Relaxed structures: PbGeO4

Films of PbGeO4 with (010) faces were cut to different thicknesses. Each has the bulk's composition, and bare surfaces. Indices refer to the conventional cell of the ordered crystal (Cmmm). On the tetragonal axes of the simpler crystal in which Ge and Pb aren't told apart, (010) is of the type {110}. The in-plane lattice was held at the bulk's, and all atoms relaxed.

The (010) surface of PbGeO4 (Cmmm), 3.4 Å film, relaxed in PBE (Quantum ESPRESSO):
6
Lattice="3.1722 0 0 0 6.7031 0 0 0 15.4077" pbc="T T F"
O 1.586 3.352 6.535
Pb 1.586 0 7.704
O 0 1.417 7.704
Ge 0 3.352 7.704
O 0 5.286 7.704
O 1.586 3.352 8.873

The (010) surface of PbGeO4 (Cmmm), 6.9 Å film, relaxed in PBE (Quantum ESPRESSO):
12
Lattice="3.1722 0 0 0 6.7031 0 0 0 18.8335" pbc="T T F"
O 1.586 3.352 6.33
Ge 0 3.352 7.346
O 0 1.389 7.423
O 0 5.314 7.423
Pb 1.586 0 7.955
O 1.586 3.352 8.757
O 1.586 0 10.077
Pb 1.586 3.352 10.878
O 0 1.963 11.41
O 0 4.74 11.41
Ge 0 0 11.488
O 1.586 0 12.503

The (010) surface of PbGeO4 (Cmmm), 10.3 Å film, relaxed in PBE (Quantum ESPRESSO):
18
Lattice="3.1722 0 0 0 6.7031 0 0 0 22.2592" pbc="T T F"
O 1.586 3.352 6.483
O 0 1.386 7.406
O 0 5.317 7.406
Ge 0 3.352 7.538
Pb 1.586 0 7.801
O 1.586 3.352 8.911
O 1.586 0 9.928
Ge 0 0 11.13
O 0 1.855 11.13
Pb 1.586 3.352 11.13
O 0 4.848 11.13
O 1.586 0 12.331
O 1.586 3.352 13.348
Pb 1.586 0 14.458
Ge 0 3.352 14.722
O 0 1.386 14.853
O 0 5.317 14.853
O 1.586 3.352 15.776

The (010) surface of PbGeO4 (Cmmm), 13.7 Å film, relaxed in PBE (Quantum ESPRESSO):
24
Lattice="3.1722 0 0 0 6.7031 0 0 0 25.685" pbc="T T F"
O 1.586 3.352 6.4
O 0 1.383 7.415
Ge 0 3.352 7.445
O 0 5.32 7.415
Pb 1.586 0 7.88
O 1.586 3.352 8.822
O 1.586 0 10.005
Pb 1.586 3.352 10.998
O 0 1.883 11.149
O 0 4.82 11.149
Ge 0 0 11.27
O 1.586 0 12.418
O 1.586 3.352 13.267
Ge 0 3.352 14.415
O 0 1.468 14.536
O 0 5.235 14.536
Pb 1.586 0 14.687
O 1.586 3.352 15.68
O 1.586 0 16.863
Pb 1.586 3.352 17.805
Ge 0 0 18.24
O 0 1.969 18.27
O 0 4.734 18.27
O 1.586 0 19.285
